Computed properties of Y2In2Se3S3 (P1)

This crystal was derived from YInSe3 (R3c) by replacing 50% of the Se by S in an ordered pattern.

How was it computed?
r2SCAN: meta-GGA DFT (our DFT code), gave the structure
HSE06: hybrid DFT (our DFT code), at the r2SCAN geometry
PBEsol: plane-wave DFT (our DFT code), relaxed for itself

Computing times, on virtual CPUs of a shared AMD EPYC server
Method | k-points | One run
r2SCAN (our DFT code) | 5×5×5 | 4.1 min on 1 CPU
PBEsol (our DFT code) | 5×5×5 | 2.4 min on 1 CPU
r2SCAN+D3(BJ) (our DFT code) | 5×5×5 | 1.8 min on 1 CPU
DD-RSH-CAM (VASP) | 3×3×3 | not given
HSE06 (our DFT code) | 3×3×3 | 50 s on 2 CPUs
One run is the wall time to compute the 10-atom cell from scratch, at fixed geometry with those k-points, plus any analysis of its bands, orbitals and charges, which differs between methods. One run of DD-RSH-CAM (VASP) leaves out the run for its permittivity.

The formation energy's elemental references include the S8 molecule.

What does the calculation predict?
Property | r2SCAN | HSE06 | PBEsol
Band gap (eV) | 1.66 | 1.99 | 1.37
Formation energy (eV/atom) | −1.469 | n/a | −1.223
Volume per atom (Å³) | 25.86 | n/a | 25.19
Mean static permittivity | 19.1 | n/a | 20.4

In r2SCAN the valence edge is mainly Se p; the conduction edge is mainly In s and Se p.

What is known of its stability?
At 0 K, r2SCAN finds no imaginary vibration at the zone centre. Its r2SCAN energy of mixing from YInSe3 and YInS3 in the R3c structure is +4 meV/atom.

Where are the atoms?
data_Y2In2Se3S3
_symmetry_space_group_name_H-M 'P1'
_symmetry_Int_Tables_number 1
_cell_length_a 6.859
_cell_length_b 6.952
_cell_length_c 7.248
_cell_angle_alpha 116.13
_cell_angle_beta 91.52
_cell_angle_gamma 118.93
loop_
_atom_site_label
_atom_site_fract_x
_atom_site_fract_y
_atom_site_fract_z
S1 0.9071 0.2175 0.8084
Se1 0.5867 0.4936 0.7955
S2 0.2973 0.8779 0.7997
Se2 0.796 0.1989 0.2925
Se3 0.4125 0.4963 0.2992
S3 0.0935 0.9004 0.3062
Y1 0.0135 0.9974 0.993
Y2 0.488 0.9889 0.511
In1 0.1842 0.4162 0.621
In2 0.7384 0.4473 0.1252